Computed properties of TaSi4Ge5 (R3m)

This crystal was built from SnSi4Ge5 (R3m; itself made from SiGe by substitution) by replacing Sn by Ta.

We optimised the atoms and lattice with plane-wave PBEsol in VASP, keeping the symmetry. For comparison we relaxed it with the machine-learned potential MACE-MPA-0.

Computing times, on virtual CPUs of a shared server
Method | k-points | One run
PBEsol (VASP) | 10×10×10 | 2.3 min on 8 CPUs
MACE-MPA-0 | n/a | under 1 s on 1 CPU
One run is the wall time to compute the 10-atom cell from scratch, at fixed geometry with those k-points, plus any analysis of its bands, orbitals and charges, which differs between methods.

A machine-learned potential finds that this structure, once disturbed, distorts and gains at least 147 meV per atom. The density of states is a broadened average over interpolated bands, and can be 20% or more from the value at the Fermi level itself.

Trigonal, R3m (No. 160, hexagonal axes), with a = 3.892 Å, c = 49.854 Å
Si 3a (0, 0, 0.0007), 3a (0, 0, 0.6033), 3a (0, 0, 0.7963), 3a (0, 0, 0.3984)
Ge 3a (0, 0, 0.9526), 3a (0, 0, 0.5549), 3a (0, 0, 0.1470), 3a (0, 0, 0.7479), 3a (0, 0, 0.3502)
Ta 3a (0, 0, 0.1986)

Property | Method and value
Formation energy (eV/atom) | PBEsol gives 0.274, MACE-MPA-0 gives 0.233
Volume per atom (Å³) | PBEsol gives 21.79, MACE-MPA-0 gives 21.92
Density of states at E_F (states/eV per atom) | PBEsol gives 0.45

It has no band gap in PBEsol. The tight-binding model GFN1-xTB disagrees on the density of states at E_F, giving 0.68 states/eV per atom.

At 0 K, MACE-MPA-0 finds a vibration that is very soft or unstable. In PBEsol it is unstable against its elements.